Relaxed structures: AgInSe2

The crystal structure of AgInSe2 was changed from I-42d to R3m, R-3m or I41/amd. The composition was held, and the atoms and the lattice relaxed within each structure's symmetry.

AgInSe2 (I41/amd), unstable to distortion according to a learned potential, relaxed in r2SCAN (VASP):
{"group": "I4_1/amd", "origin": 2, "cell": {"a": 5.616, "c": 11.475}, "sites": [["Ag", "4b", 0, 0.25, 0.375], ["In", "4a", 0, 0.25, 0.875], ["Se", "8e", 0, 0.25, 0.1139]]}
